Relaxed structures: SnGeSe2

Biaxial strain was applied to a sheet of SnGeSe2 in its plane. Positive strain is tensile. Only the atoms relaxed in the strained cells.

A sheet of SnGeSe2, relaxed in rev-vdW-DF2 (Quantum ESPRESSO) (doubtful):
8
Lattice="4.0302 0 0 0 4.4644 0 0 0 21.6495" pbc="T T F"
Ge 1.008 2.698 6.613
Se 3.023 4.399 6.677
Se 1.008 2.298 9.124
Sn 3.023 0.387 9.385
Sn 1.008 4.077 12.265
Se 3.023 2.166 12.526
Se 1.008 0.065 14.973
Ge 3.023 1.767 15.037

A sheet of SnGeSe2, relaxed in LDA (VASP):
8
Lattice="4.0092 0 0 0 4.2295 0 0 0 21.6495" pbc="T T F"
Ge 1.002 2.461 6.718
Se 3.007 4.189 6.724
Se 1.002 2.17 9.222
Sn 3.007 0.239 9.429
Sn 1.002 3.991 12.221
Se 3.007 2.06 12.428
Se 1.002 0.04 14.925
Ge 3.007 1.769 14.931

A sheet of SnGeSe2, +1.2% biaxial strain in its plane, relaxed in rev-vdW-DF2 (Quantum ESPRESSO) (doubtful):
8
Lattice="4.0792 0 0 0 4.5185 0 0 0 21.6495" pbc="T T F"
Ge 1.02 2.748 6.631
Se 3.059 4.435 6.699
Se 1.02 2.315 9.134
Sn 3.059 0.419 9.395
Sn 1.02 4.1 12.255
Se 3.059 2.204 12.515
Se 1.02 0.083 14.951
Ge 3.059 1.771 15.019

A sheet of SnGeSe2, +1.2% biaxial strain in its plane, relaxed in LDA (VASP):
8
Lattice="4.0574 0 0 0 4.2804 0 0 0 21.6495" pbc="T T F"
Ge 1.014 2.517 6.738
Se 3.043 4.229 6.747
Se 1.014 2.196 9.234
Sn 3.043 0.281 9.438
Sn 1.014 4 12.211
Se 3.043 2.085 12.415
Se 1.014 0.052 14.903
Ge 3.043 1.763 14.912

A sheet of SnGeSe2, +2.4% biaxial strain in its plane, relaxed in rev-vdW-DF2 (Quantum ESPRESSO) (doubtful):
8
Lattice="4.1275 0 0 0 4.572 0 0 0 21.6495" pbc="T T F"
Ge 1.032 2.792 6.651
Se 3.096 4.466 6.723
Se 1.032 2.327 9.145
Sn 3.096 0.446 9.405
Sn 1.032 4.126 12.244
Se 3.096 2.245 12.505
Se 1.032 0.106 14.927
Ge 3.096 1.78 14.999

A sheet of SnGeSe2, +2.4% biaxial strain in its plane, relaxed in LDA (VASP):
8
Lattice="4.1055 0 0 0 4.3311 0 0 0 21.6495" pbc="T T F"
Ge 1.026 2.572 6.758
Se 3.079 4.265 6.773
Se 1.026 2.217 9.247
Sn 3.079 0.32 9.453
Sn 1.026 4.011 12.197
Se 3.079 2.114 12.402
Se 1.026 0.066 14.877
Ge 3.079 1.759 14.892

A sheet of SnGeSe2, +3.6% biaxial strain in its plane, relaxed in rev-vdW-DF2 (Quantum ESPRESSO) (doubtful):
8
Lattice="4.1759 0 0 0 4.6256 0 0 0 21.6495" pbc="T T F"
Ge 1.044 2.844 6.672
Se 3.132 4.503 6.748
Se 1.044 2.343 9.157
Sn 3.132 0.476 9.418
Sn 1.044 4.15 12.232
Se 3.132 2.283 12.493
Se 1.044 0.122 14.902
Ge 3.132 1.782 14.977

A sheet of SnGeSe2, +3.6% biaxial strain in its plane, relaxed in LDA (VASP):
8
Lattice="4.1537 0 0 0 4.3819 0 0 0 21.6495" pbc="T T F"
Ge 1.038 2.622 6.778
Se 3.115 4.296 6.8
Se 1.038 2.233 9.259
Sn 3.115 0.354 9.468
Sn 1.038 4.028 12.181
Se 3.115 2.149 12.391
Se 1.038 0.086 14.85
Ge 3.115 1.76 14.872
